Crystal record: Cu2ClBr (Pmc21)

The starting structure is that of CuCl (P6_3mc), with 1/2 of the Cl replaced by Br in one ordered arrangement.

The geometry is from PBEsol (VASP, 500 eV cutoff) under symmetry constraints. Values from the machine-learned potential SevenNet-0 follow a separate relaxation.

Computing times, on virtual CPUs of a shared server
Method | k-points | One run
PBEsol (VASP) | 7×4×4 | 2.4 min on 1 CPU
SevenNet-0 | n/a | under 1 s on 1 CPU
One run is the wall time to compute the 8-atom cell from scratch, at fixed geometry with those k-points, plus any analysis of its bands, orbitals and charges, which differs between methods.

The formation energy's elemental references include the Br2 molecule.

Property | PBEsol | SevenNet-0
Band gap (eV) | 0.54 | n/a
Formation energy (eV/atom) | −0.374 | −0.389
Volume per atom (Å³) | 20.13 | 21.39
Bulk modulus (GPa) | 58 | 57
Harmonic-mean electron mass (m_e) | 0.166 | n/a
Harmonic-mean hole mass (m_e) | 0.60 | n/a
Shear modulus (GPa) | 12 | 11
Highest TO phonon at Γ (cm⁻¹) | 250 | 239

In PBEsol the gap is direct; the valence edge is mainly Cu d.

At 0 K, PBEsol finds no imaginary vibration at the zone centre.

The crystal is orthorhombic (Pmc21). Its primitive cell in POSCAR format:
Cu2ClBr
1.0
3.8353 0 0
0 6.6151 0
0 0 6.3474
Cl Cu Br
2 4 2
Direct
0.5 0.165 0.4978
0.5 0.835 0.9978
0.5 0.154 0.1396
0 0.3191 0.6163
0 0.6809 0.1163
0.5 0.846 0.6396
0 0.3315 0.9963
0 0.6685 0.4963

Cu has 2 Br at 2.41 to 2.43 and 2 Cl at 2.27 to 2.30 Å.